Magnetic moments of BaLaVO4 (I4mm)

The starting structure is that of SrLaCoO4 (I41cd), with Co replaced by V, and Sr replaced by Ba.

Method
VASP relaxed the atoms and the lattice in PBE+U, with PBE PAW potentials (O, V_pv, Ba_sv_GW, La), a 520 eV cutoff, Gaussian smearing of 0.05 eV, U = 3.25 eV on V d and 4×4×4 k-points along the computed cell's own vectors. r2SCAN was run once at that geometry, with no U, from the same starting spins. The spins are collinear and spin–orbit coupling is left out, so no moment has an orbital part. An atom's moment is the part within a sphere round it, so the atoms' moments needn't add up to the cell's. In a test, such moments on V to Ni lay typically 0.2 to 0.4 μB from measured ordered moments. In a test, a search of spin orders like the one below ended with antiparallel spins for three in four known antiferromagnets, and with parallel ones for seven in eight ferromagnets.

Computing times, on virtual CPUs of a shared Intel Xeon server
Method | k-points | Work | Runs | Total CPU time
PBE+U (VASP) | 4×4×4 | 1 cell of 28 atoms, relaxed | 6 | 7 h
r2SCAN (VASP) | 4×4×4 | 1 cell of 28 atoms, fixed geometry | 1 | 86 min
A total includes any relaxation, mostly from another method's geometry, and further runs for band edges, spin states, other properties or references, whose cells and meshes can differ.

A machine-learned potential finds that the relaxed structure, once disturbed, distorts and gains about 5 meV per atom or more. The PBE+U formation energy is against the pure elements, each relaxed by the same method but with no U on V. It includes the fitted corrections of Wang et al. (2021) that the Materials Project uses: −0.687 eV for each O and −1.700 eV for each V. In a test on known compounds, such values lay typically 0.05 eV per atom from measured enthalpies, and over 0.18 in one case of ten. It doesn't show whether the crystal is stable against other compounds.

Structure
The crystal is tetragonal (I4mm). Its 28-atom cell in POSCAR format:
BaLaVO4
1.0
0 -5.6149 0
-5.6149 0 0
2.8075 -2.8075 -13.1295
O V Ba La
16 4 4 4
Direct
0.8306 0.1694 0.3388
0.3306 0.6694 0.3388
0.5806 0.9194 0.8388
0.0806 0.4194 0.8388
0.4102 0.0898 0.1797
0.9102 0.5898 0.1797
0.1602 0.8398 0.6797
0.6602 0.3398 0.6797
0.005 0.995 0.4901
0.505 0.495 0.4901
0.755 0.745 0.9901
0.255 0.245 0.9901
0.005 0.495 0.4901
0.505 0.995 0.4901
0.755 0.245 0.9901
0.255 0.745 0.9901
0.5011 0.9989 0.9978
0.2511 0.7489 0.4978
0.0011 0.4989 0.9978
0.7511 0.2489 0.4978
0.9268 0.0732 0.1463
0.4268 0.5732 0.1463
0.6768 0.8232 0.6463
0.1768 0.3232 0.6463
0.3212 0.1788 0.3575
0.8212 0.6788 0.3575
0.0712 0.9288 0.8575
0.5712 0.4288 0.8575

Spin moments in μB, in the same order of atoms:
PBE+U: 0.01 −0.01 −0.01 0.01 −0.01 0.01 −0.01 0.01 0.00 0.00 0.00 0.00 0.00 0.00 0.00 0.00 1.83 1.83 −1.83 −1.83 0.00 0.00 0.00 0.00 0.00 0.00 0.00 0.00
r2SCAN: 0.00 0.00 0.00 0.00 0.00 0.00 0.00 0.00 0.00 0.00 0.00 0.00 0.00 0.00 0.00 0.00 1.75 1.75 −1.75 −1.75 0.00 0.00 0.00 0.00 0.00 0.00 0.00 0.00

Results
Property | Method and value
Net spin moment of the 28-atom cell | PBE+U gives 0.00 μB, r2SCAN gives 0.00 μB
Formation energy | PBE+U gives −3.181 eV/atom
Volume | PBE+U gives 14.78 Å³ per atom

In PBE+U the state given has antiparallel spins that cancel, and a gap at the computed k-points. Its spins started with sizes of 3 μB on V. The crystal was first relaxed from a start with parallel spins, and two other patterns of signs were then tried at that geometry. The lower lay 46 meV per atom of V below the first state, so it was relaxed in its turn and is the one given. The first had parallel spins, with a net moment of 8.00 μB for this cell. An order that wasn't tried may lie lower. The relaxation kept the symmetry of the atoms and their starting spins. Any distortions of under 0.02 Å were then averaged out. The crystal started in the space group I41cd and ended in I4mm. That change may belong to this one state at 0 K, and need not be seen in a sample.